Relaxed structures: Ni5Au7AgIn3

In Ni5Au7AgIn3, one In atom in 6 (next to 10 Au and 2 Ni) was replaced by Al, Ga or As. All runs used one cell of 32 atoms, in which the atoms and the lattice relaxed.

Al substituting for In (next to 10 Au and 2 Ni) in Ni5Au7AgIn3 (Amm2), 1 in 6, relaxed in PBEsol:
32
Lattice="0 -5.6018 0 9.0183 0 0 0 0 9.7637" pbc="T T T"
Ni 0 -4.394 0.76
Ni 0 -1.208 0.76
Au 4.509 -4.238 0.918
Au 4.509 -1.364 0.918
In 1.89 -2.801 1.641
In 7.128 -2.801 1.641
Ni 2.225 0 1.629
Ni 6.793 0 1.629
Ag 0 0 3.107
Al 4.509 0 3.219
Au 4.509 -2.801 3.255
Ni 0 -2.801 3.439
Au 2.185 -4.211 4.073
Au 6.834 -4.211 4.073
Au 2.185 -1.391 4.073
Au 6.834 -1.391 4.073
Ni 0 -4.017 5.6
Ni 0 -1.585 5.6
Au 4.509 -4.205 5.692
Au 4.509 -1.396 5.692
Ni 2.186 -2.801 6.442
Ni 6.832 -2.801 6.442
In 1.889 0 6.522
In 7.13 0 6.522
Ag 0 -2.801 7.95
In 4.509 -2.801 8.104
Au 4.509 0 8.135
Ni 0 0 8.328
Au 2.149 -4.208 8.995
Au 6.87 -4.208 8.995
Au 2.149 -1.393 8.995
Au 6.87 -1.393 8.995

Ga substituting for In (next to 10 Au and 2 Ni) in Ni5Au7AgIn3 (Amm2), 1 in 6, relaxed in PBEsol:
32
Lattice="0 -5.6012 0 9.0179 0 0 0 0 9.779" pbc="T T T"
Ni 0 -4.393 0.764
Ni 0 -1.208 0.764
Au 4.509 -4.228 0.887
Au 4.509 -1.373 0.887
In 1.892 -2.801 1.65
In 7.126 -2.801 1.65
Ni 2.228 0 1.637
Ni 6.789 0 1.637
Ag 0 0 3.107
Au 4.509 -2.801 3.249
Ga 4.509 0 3.192
Ni 0 -2.801 3.447
Au 2.174 -4.206 4.091
Au 6.844 -4.206 4.091
Au 2.174 -1.395 4.091
Au 6.844 -1.395 4.091
Ni 0 -4.018 5.617
Ni 0 -1.584 5.617
Au 4.509 -4.2 5.702
Au 4.509 -1.402 5.702
Ni 2.186 -2.801 6.459
Ni 6.832 -2.801 6.459
In 1.892 0 6.537
In 7.126 0 6.537
Ag 0 -2.801 7.965
In 4.509 -2.801 8.11
Au 4.509 0 8.135
Ni 0 0 8.341
Au 2.145 -4.208 9.012
Au 6.873 -4.208 9.012
Au 2.145 -1.393 9.012
Au 6.873 -1.393 9.012

As substituting for In (next to 10 Au and 2 Ni) in Ni5Au7AgIn3 (Amm2), 1 in 6, relaxed in PBEsol:
32
Lattice="0 -5.6294 0 8.9779 0 0 0 0 9.852" pbc="T T T"
Ni 0 -4.418 0.775
Au 4.489 -4.227 0.826
Au 4.489 -1.403 0.826
Ni 0 -1.212 0.775
In 1.898 -2.815 1.676
In 7.08 -2.815 1.676
Ni 2.248 0 1.669
Ni 6.729 0 1.669
Ag 0 0 3.107
As 4.489 0 3.102
Au 4.489 -2.815 3.272
Ni 0 -2.815 3.475
Au 2.132 -4.218 4.151
Au 6.845 -4.218 4.151
Au 2.132 -1.411 4.151
Au 6.845 -1.411 4.151
Ni 0 -4.036 5.687
Ni 0 -1.593 5.687
Au 4.489 -4.208 5.757
Au 4.489 -1.421 5.757
Ni 2.174 -2.815 6.503
Ni 6.804 -2.815 6.503
In 1.904 0 6.593
In 7.074 0 6.593
Ag 0 -2.815 8.026
In 4.489 -2.815 8.155
Au 4.489 0 8.17
Ni 0 0 8.402
Au 2.125 -4.231 9.086
Au 6.853 -4.231 9.086
Au 2.125 -1.399 9.086
Au 6.853 -1.399 9.086
